Crystal record: Mg6STe5 (P3m1)

Mg6STe5 was built from Zn6STe5 (P3m1; itself made from ZnTe by substitution) by replacing Zn by Mg.

How was it computed?
We optimised the atoms and lattice with plane-wave r2SCAN in VASP, keeping the symmetry. We then ran the hybrid HSE06 (VASP) on the result. For comparison we relaxed it with PBEsol (VASP).

Computing times, on virtual CPUs of a shared Intel Xeon server
Method | k-points | One run
r2SCAN (VASP) | 7×7×1 | 7.9 min on 1 CPU
PBEsol (VASP) | 7×7×1 | 94 s on 1 CPU
M06-2X (VASP) | 4×4×1 | 8.9 min on 1 CPU
HSE06 (VASP) | 4×4×1 | 6 min on 1 CPU
One run is the wall time to compute the 12-atom cell from scratch, at fixed geometry with those k-points, plus any analysis of its bands, orbitals and charges, which differs between methods.

Spin-orbit coupling is left out of the properties listed below, though the crystal holds Te. The formation energy's elemental references include the S8 molecule. Optical values are for the mean permittivity over polarisations, from direct transitions, broadened by 0.1 eV or more, and lack excitons, local fields and phonons. They have a k-mesh of their own (10×10×2), which can leave them a few per cent off. For HSE06 they come from the transitions of r2SCAN, all moved by the difference between the direct gaps, which can jump by a few tenths of an eV where that gap changes its k-point or its bands. The onset of absorption is not the band gap. In tests on known crystals, it was typically 23% too low in PBEsol and 8% too low in r2SCAN, but 9% too high with the hybrid HSE06.

Where are the atoms?
The crystal is trigonal, P3m1 (No. 156), with a = 4.482 Å, c = 21.870 Å. Its sites are S 1b (1/3, 2/3, 0.9604); Mg 1a (0, 0, 0.9843), 1b (1/3, 2/3, 0.1568), 1a (0, 0, 0.3299), 1b (1/3, 2/3, 0.5029), 1a (0, 0, 0.6758), 1b (1/3, 2/3, 0.8496); Te 1a (0, 0, 0.1123), 1b (1/3, 2/3, 0.2850), 1a (0, 0, 0.4581), 1b (1/3, 2/3, 0.6311), 1a (0, 0, 0.8040).

What is known of its stability?
At 0 K, PBEsol finds a vibration that is very soft or unstable.

What does the calculation predict?
Band gap (eV): r2SCAN gives 2.55, HSE06 gives 2.79, PBEsol gives 1.88
Formation energy (eV/atom): r2SCAN gives −1.123, PBEsol gives −0.891
Volume per atom (Å³): r2SCAN gives 31.71, PBEsol gives 31.41
Onset of strong absorption (10 per μm), in eV: r2SCAN gives 4.11, HSE06 gives 4.34, PBEsol gives 3.48

In r2SCAN the gap is direct; the valence edge is mainly Te p; the conduction edge is mainly Mg s, S s and Te s. M06-2X typically makes a semiconductor's gap 2.3 eV too wide. The hybrid M06-2X in the program VASP disagrees on the band gap, giving 4.75 eV.